Monoclinic Ge6S5Se from first principles

Ge6S5Se was modelled from Pb6S5Se (P2/m; itself made from Ge3SeTe2 by substitution) by replacing Pb by Ge.

VASP relaxed the cell in r2SCAN, with PBE PAW potentials (S, Ge_d, Se), a 500 eV cutoff, Gaussian smearing of 0.02 eV. A copy was also relaxed with PBEsol (GPAW) and the machine-learned potential SevenNet-0.

Computing times, on virtual CPUs of a shared AMD EPYC server
Method | k-points | One run
r2SCAN (VASP) | 4×7×3 | not given
r2SCAN (GPAW) | 4×7×3 | 9.5 min on 4 CPUs
PBEsol (GPAW) | 4×7×3 | 3.8 min on 2 CPUs
rSCAN (GPAW) | 4×7×3 | 6.9 min on 4 CPUs
SevenNet-0 | n/a | under 1 s on 1 CPU
One run is the wall time to compute the 12-atom cell from scratch, at fixed geometry with those k-points, plus any analysis of its bands, orbitals and charges, which differs between methods.

A machine-learned potential finds that this structure, once disturbed, distorts and gains at least 31 meV per atom. The formation energy's elemental references include the S8 molecule.

The crystal is monoclinic (P2/m). Its primitive cell in POSCAR format:
Ge6S5Se
1.0
6.6485 0 0.0039
0 3.8407 0
0.0055 0 9.3986
S Se Ge
5 1 6
Direct
0.1669 0.5 0.666
0.3334 0 0.3376
0.5 0.5 0
0.6666 0 0.6624
0.8331 0.5 0.334
0 0 0
0 0 0.5
0.1713 0.5 0.1732
0.3384 0 0.8308
0.5 0.5 0.5
0.6616 0 0.1692
0.8287 0.5 0.8268

At 0 K, SevenNet-0 finds it unstable, with imaginary vibration at the zone centre (down to 148i cm⁻¹).

Property | Method and value
Formation energy (eV/atom) | r2SCAN gives −0.142, PBEsol gives −0.288, SevenNet-0 gives −0.155
Volume per atom (Å³) | r2SCAN gives 20.00, PBEsol gives 19.36, SevenNet-0 gives 21.04
Bulk modulus (GPa) | SevenNet-0 gives 41

It has no band gap in r2SCAN.